Relaxed structures: Nb4AlN5

Biaxial strain was applied to Nb4AlN5 in the (100) plane. Positive strain is tensile. Indices refer to the conventional cell of the ordered crystal (C2/m). The atoms and the rest of the lattice relaxed, so that the only stress is the imposed one.

Nb4AlN5 (C2/m), unstable to distortion according to a learned potential, relaxed in r2SCAN:
{"group": "C2/m", "cell": {"a": 10.318, "b": 3.059, "c": 7.488, "beta": 118.86}, "sites": [["Al", "2d", 0, 0.5, 0.5], ["N", "2b", 0, 0.5, 0], ["N", "4i", 0.0921, 0, 0.4025], ["N", "4i", 0.1769, 0.5, 0.764], ["Nb", "4i", 0.1132, 0, 0.9102], ["Nb", "4i", 0.1947, 0.5, 0.2822]]}

Nb4AlN5 (C2/m), -1% biaxial strain in the (100) plane, relaxed in r2SCAN:
{"group": "C2/m", "cell": {"a": 10.422, "b": 3.029, "c": 7.415, "beta": 118.69}, "sites": [["Al", "2d", 0, 0.5, 0.5], ["N", "2b", 0, 0.5, 0], ["N", "4i", 0.0898, 0, 0.4014], ["N", "4i", 0.1764, 0.5, 0.7663], ["Nb", "4i", 0.1131, 0, 0.9149], ["Nb", "4i", 0.1975, 0.5, 0.2886]]}

Nb4AlN5 (C2/m), -1% biaxial strain in the (100) plane, relaxed in PBE:
{"group": "C2/m", "cell": {"a": 10.54, "b": 3.017, "c": 7.398, "beta": 118.87}, "sites": [["Al", "2d", 0, 0.5, 0.5], ["N", "2b", 0, 0.5, 0], ["N", "4i", 0.086, 0, 0.4005], ["N", "4i", 0.1787, 0.5, 0.7713], ["Nb", "4i", 0.112, 0, 0.9173], ["Nb", "4i", 0.2009, 0.5, 0.2997]]}

Nb4AlN5 (C2/m), -2% biaxial strain in the (100) plane, relaxed in r2SCAN:
{"group": "C2/m", "cell": {"a": 10.532, "b": 2.999, "c": 7.339, "beta": 118.57}, "sites": [["Al", "2d", 0, 0.5, 0.5], ["N", "2b", 0, 0.5, 0], ["N", "4i", 0.0865, 0, 0.3998], ["N", "4i", 0.1763, 0.5, 0.7685], ["Nb", "4i", 0.1132, 0, 0.9186], ["Nb", "4i", 0.2002, 0.5, 0.2966]]}

Nb4AlN5 (C2/m), -2% biaxial strain in the (100) plane, relaxed in PBE:
{"group": "C2/m", "cell": {"a": 10.624, "b": 2.986, "c": 7.323, "beta": 118.65}, "sites": [["Al", "2d", 0, 0.5, 0.5], ["N", "2b", 0, 0.5, 0], ["N", "4i", 0.0842, 0, 0.399], ["N", "4i", 0.1787, 0.5, 0.7719], ["Nb", "4i", 0.1123, 0, 0.9195], ["Nb", "4i", 0.202, 0.5, 0.3037]]}

Nb4AlN5 (C2/m), -3% biaxial strain in the (100) plane, relaxed in r2SCAN:
{"group": "C2/m", "cell": {"a": 10.635, "b": 2.968, "c": 7.265, "beta": 118.46}, "sites": [["Al", "2d", 0, 0.5, 0.5], ["N", "2b", 0, 0.5, 0], ["N", "4i", 0.0828, 0, 0.3973], ["N", "4i", 0.1769, 0.5, 0.7703], ["Nb", "4i", 0.1136, 0, 0.9215], ["Nb", "4i", 0.2029, 0.5, 0.3059]]}

Nb4AlN5 (C2/m), -3% biaxial strain in the (100) plane, relaxed in PBE:
{"group": "C2/m", "cell": {"a": 10.701, "b": 2.956, "c": 7.248, "beta": 118.43}, "sites": [["Al", "2d", 0, 0.5, 0.5], ["N", "2b", 0, 0.5, 0], ["N", "4i", 0.0829, 0, 0.3977], ["N", "4i", 0.1786, 0.5, 0.7722], ["Nb", "4i", 0.1126, 0, 0.9214], ["Nb", "4i", 0.2028, 0.5, 0.3063]]}

Nb4AlN5 (C2/m), -3% biaxial strain in the (100) plane, other dimensions held, relaxed in r2SCAN:
{"group": "C2/m", "cell": {"a": 10.242, "b": 2.968, "c": 7.265, "beta": 118.11}, "sites": [["Al", "2d", 0, 0.5, 0.5], ["N", "2b", 0, 0.5, 0], ["N", "4i", 0.0857, 0, 0.4007], ["N", "4i", 0.1771, 0.5, 0.7675], ["Nb", "4i", 0.1142, 0, 0.9178], ["Nb", "4i", 0.1999, 0.5, 0.2987]]}

Nb4AlN5 (C2/m), -3% biaxial strain in the (100) plane, other dimensions held, relaxed in PBE:
{"group": "C2/m", "cell": {"a": 10.374, "b": 2.956, "c": 7.248, "beta": 118.31}, "sites": [["Al", "2d", 0, 0.5, 0.5], ["N", "2b", 0, 0.5, 0], ["N", "4i", 0.0835, 0, 0.3993], ["N", "4i", 0.179, 0.5, 0.7705], ["Nb", "4i", 0.113, 0, 0.9186], ["Nb", "4i", 0.2016, 0.5, 0.3048]]}
